Relaxed structures: Rb2Cu2HfTe4

Films of Rb2Cu2HfTe4 were cut with (010) or (110) faces. Each has the bulk's composition, and bare surfaces. Indices refer to the conventional cell of the ordered crystal (C2/m). The in-plane lattice was held at the bulk's, and all atoms relaxed.

The (010) surface of Rb2Cu2HfTe4 (C2/m), 8.3 Å film, relaxed in r2SCAN:
36
Lattice="15.2373 0.0843 0 -1.9909 8.3511 0 0 0 19.2031" pbc="T T F"
Te 4.208 3.689 6.011
Te 9.038 4.747 6.011
Rb 9.944 0.095 6.053
Te -0.019 2.08 6.139
Te 13.265 6.356 6.139
Rb 3.302 8.34 6.053
Cu 2.353 1.97 6.947
Cu 10.893 6.465 6.947
Hf 6.623 4.218 7.308
Hf 0 0 7.932
Rb 12.215 3.52 8.074
Rb 1.032 4.915 8.074
Cu 4.304 2.489 8.424
Cu 8.942 5.946 8.424
Te 2.9 0.175 8.657
Te 10.347 8.26 8.657
Te 6.878 2.008 8.857
Te 6.369 6.427 8.857
Te -0.255 2.209 10.346
Te 13.501 6.226 10.346
Te 3.724 4.043 10.546
Te 9.523 4.393 10.546
Cu 2.319 1.729 10.779
Cu 10.927 6.707 10.779
Rb 9.646 0.782 11.129
Rb 3.601 7.654 11.129
Hf 6.623 4.218 11.271
Hf 0 0 11.895
Cu 4.27 2.248 12.256
Cu 8.976 6.188 12.256
Te 6.642 2.138 13.064
Rb 1.33 4.228 13.15
Rb 11.916 4.207 13.15
Te 6.604 6.297 13.064
Te 2.415 0.529 13.192
Te 10.831 7.906 13.192

The (010) surface of Rb2Cu2HfTe4 (C2/m), 8.3 Å film, relaxed in PBEsol:
36
Lattice="15.0462 0 0 -2.0115 8.2465 0 0 0 19.2031" pbc="T T F"
Rb 5.24 0.075 6.106
Te -0.034 2.07 6.134
Te 4.129 3.606 6.124
Te 8.906 4.64 6.124
Te 13.069 6.176 6.134
Rb 7.794 8.172 6.106
Cu 2.291 1.896 6.995
Cu 10.743 6.35 6.995
Hf 6.517 4.123 7.443
Hf 0 0 7.928
Rb 12.019 3.403 8.041
Rb 1.015 4.844 8.041
Cu 4.206 2.412 8.532
Cu 8.828 5.835 8.532
Te 2.869 0.099 8.663
Te 10.166 8.147 8.663
Te 6.755 1.91 8.968
Te 6.28 6.337 8.968
Te -0.237 2.213 10.235
Te 13.272 6.033 10.235
Te 3.648 4.024 10.54
Te 9.386 4.222 10.54
Cu 2.311 1.711 10.671
Cu 10.724 6.535 10.671
Rb 9.544 0.72 11.162
Rb 3.491 7.526 11.162
Hf 6.517 4.123 11.276
Hf 0 0 11.76
Cu 4.226 2.227 12.208
Cu 8.809 6.02 12.208
Te 2.388 0.517 13.079
Te 6.551 2.053 13.07
Rb 1.277 4.049 13.097
Rb 11.758 4.198 13.097
Te 6.483 6.194 13.07
Te 10.646 7.729 13.079

The (110) surface of Rb2Cu2HfTe4 (C2/m), 11.9 Å film, relaxed in r2SCAN:
27
Lattice="8.585 -0.0431 0 -2.528 7.7273 0 0 0 24.7668" pbc="T T F"
Te 4.034 7.392 6.453
Rb 1.299 4.637 7.087
Te 6 4.029 7.245
Cu 7.238 1.793 7.654
Hf 5.712 6.614 8.486
Rb 4.2 1.005 8.741
Te 0.705 1.529 9.081
Cu 7.078 3.357 9.613
Te -0.552 5.749 10.256
Te 3.931 6.295 10.565
Cu 7.565 0.947 11.011
Te 5.584 2.615 11.608
Rb 1.976 3.476 11.76
Hf 6.068 5.397 12.383
Rb 1.576 7.362 13.007
Te 0.496 0.495 13.158
Cu 7.1 2.12 13.756
Te -0.379 4.543 14.202
Te 4.103 5.089 14.511
Cu 5.059 7.438 15.154
Te 5.375 1.581 15.686
Rb 1.88 2.105 16.026
Hf 6.424 4.181 16.281
Cu 7.427 1.274 17.113
Te 6.136 6.766 17.522
Rb 2.253 6.201 17.68
Te -0.482 3.446 18.313

The (110) surface of Rb2Cu2HfTe4 (C2/m), 11.9 Å film, relaxed in PBEsol:
27
Lattice="8.4883 0 0 -2.4614 7.5956 0 0 0 24.7668" pbc="T T F"
Te 4.066 7.272 6.502
Rb 1.285 4.582 7.201
Te 6.021 3.982 7.314
Cu 7.229 1.752 7.728
Hf 5.72 6.549 8.554
Rb 4.212 1.042 8.758
Te 0.765 1.508 9.176
Cu 7.062 3.324 9.679
Te -0.486 5.653 10.301
Te 3.901 6.201 10.573
Cu 7.487 0.926 11.012
Te 5.533 2.589 11.62
Rb 1.984 3.433 11.8
Hf 6.027 5.344 12.383
Rb 1.582 7.256 12.967
Te 0.494 0.504 13.147
Cu 7.028 2.167 13.755
Te -0.335 4.487 14.194
Te 4.051 5.036 14.465
Cu 4.992 7.364 15.088
Te 5.262 1.585 15.591
Rb 1.815 2.051 16.009
Hf 6.333 4.139 16.213
Cu 7.286 1.341 17.038
Te 6.033 6.706 17.453
Rb 2.281 6.106 17.566
Te -0.5 3.417 18.265
